Relaxed structures: Ni9ZnSb2

In Ni9ZnSb2, one Zn atom in 4 was replaced by Ga or Sn. All runs used one cell of 48 atoms, in which the atoms and the lattice relaxed.

Ga substituting for Zn in Ni9ZnSb2 (P4/mmm), 1 in 4, spin-polarized, relaxed in r2SCAN:
{"group": "I4/mmm", "cell": {"a": 7.311, "c": 21.624}, "sites": [["Ga", "2b", 0, 0, 0.5], ["Ni", "8h", 0.2499, 0.2499, 0.5], ["Ni", "16m", 0.2498, 0.2498, 0.3338], ["Ni", "16n", 0, 0.2489, 0.4215], ["Ni", "16n", 0, 0.2501, 0.0784], ["Ni", "16n", 0, 0.2503, 0.2498], ["Sb", "4e", 0, 0, 0.1622], ["Sb", "4e", 0, 0, 0.3369], ["Sb", "8g", 0, 0.5, 0.1623], ["Zn", "2a", 0, 0, 0], ["Zn", "4c", 0, 0.5, 0]]}

Ga substituting for Zn in Ni9ZnSb2 (P4/mmm), 1 in 4, spin-polarized, relaxed in PBEsol:
{"group": "I4/mmm", "cell": {"a": 7.289, "c": 21.535}, "sites": [["Ga", "2b", 0, 0, 0.5], ["Ni", "8h", 0.2497, 0.2497, 0.5], ["Ni", "16m", 0.2498, 0.2498, 0.3336], ["Ni", "16n", 0, 0.2494, 0.4211], ["Ni", "16n", 0, 0.2499, 0.2498], ["Ni", "16n", 0, 0.2504, 0.0788], ["Sb", "4e", 0, 0, 0.1617], ["Sb", "4e", 0, 0, 0.3374], ["Sb", "8g", 0, 0.5, 0.1622], ["Zn", "2a", 0, 0, 0], ["Zn", "4c", 0, 0.5, 0]]}

Sn substituting for Zn in Ni9ZnSb2 (P4/mmm), 1 in 4, spin-polarized, relaxed in r2SCAN:
{"group": "I4/mmm", "cell": {"a": 7.322, "c": 21.775}, "sites": [["Ni", "8h", 0.2459, 0.2459, 0], ["Ni", "16m", 0.2498, 0.2498, 0.1668], ["Ni", "16n", 0, 0.2492, 0.0793], ["Ni", "16n", 0, 0.2494, 0.2498], ["Ni", "16n", 0, 0.2552, 0.4189], ["Sb", "4e", 0, 0, 0.1624], ["Sb", "4e", 0, 0, 0.3369], ["Sb", "8g", 0, 0.5, 0.1638], ["Sn", "2b", 0, 0, 0.5], ["Zn", "2a", 0, 0, 0], ["Zn", "4c", 0, 0.5, 0]]}

Sn substituting for Zn in Ni9ZnSb2 (P4/mmm), 1 in 4, spin-polarized, relaxed in PBEsol:
{"group": "I4/mmm", "cell": {"a": 7.298, "c": 21.708}, "sites": [["Ni", "8h", 0.2464, 0.2464, 0], ["Ni", "16m", 0.2499, 0.2499, 0.1669], ["Ni", "16n", 0, 0.2491, 0.2498], ["Ni", "16n", 0, 0.2498, 0.0795], ["Ni", "16n", 0, 0.2551, 0.4187], ["Sb", "4e", 0, 0, 0.1619], ["Sb", "4e", 0, 0, 0.3371], ["Sb", "8g", 0, 0.5, 0.1639], ["Sn", "2b", 0, 0, 0.5], ["Zn", "2a", 0, 0, 0], ["Zn", "4c", 0, 0.5, 0]]}
